Crystal record: In5AlSb6 (Pm)

The starting structure is that of InSb (F-43m), with 1/6 of the In replaced by Al in one ordered arrangement.

Method
LDA: plane-wave DFT (VASP), gave the structure
SevenNet-0: machine-learned potential, relaxed for itself
MS2: meta-GGA DFT (VASP), at the LDA geometry

Computing times, on virtual CPUs of a shared server
Method | k-points | One run
LDA (VASP) | 3×5×2 | 4.7 min on 1 CPU
MS2 (VASP) | 3×5×2 | 4.9 min on 2 CPUs
PBE0 (VASP) | 2×3×1 | 7 min on 2 CPUs
SevenNet-0 | n/a | under 1 s on 1 CPU
One run is the wall time to compute the 12-atom cell from scratch, at fixed geometry with those k-points, plus any analysis of its bands, orbitals and charges, which differs between methods.

Structure
data_In5AlSb6
_symmetry_space_group_name_H-M 'Pm'
_symmetry_Int_Tables_number 6
_cell_length_a 7.819
_cell_length_b 4.55
_cell_length_c 11.092
_cell_angle_alpha 90
_cell_angle_beta 90.1
_cell_angle_gamma 90
loop_
_atom_site_label
_atom_site_fract_x
_atom_site_fract_y
_atom_site_fract_z
Al1 0.8324 0.5 0.6661
In1 0.9968 0 0.9949
In2 0.5021 0.5 0.0012
In3 0.6685 0 0.339
In4 0.164 0.5 0.3335
In5 0.3334 0 0.6659
Sb1 0.5021 0.5 0.2532
Sb2 0.9992 0 0.2461
Sb3 0.1558 0.5 0.5859
Sb4 0.3347 0 0.9171
Sb5 0.6781 0 0.5912
Sb6 0.8329 0.5 0.9059

Al has 4 Sb at 2.66 to 2.71 Å; In has 4 Sb at 2.78 to 2.82 Å.

Properties
Property | LDA | SevenNet-0 | MS2
Band gap (eV) | 0.00 | n/a | 0.38
Formation energy (eV/atom) | −0.085 | −0.124 | n/a
Volume per atom (Å³) | 32.88 | 35.44 | n/a
Bulk modulus (GPa) | n/a | 39 | n/a

It has no band gap in LDA.

Stability
At 0 K, SevenNet-0 finds no imaginary vibration in a supercell of 48 atoms.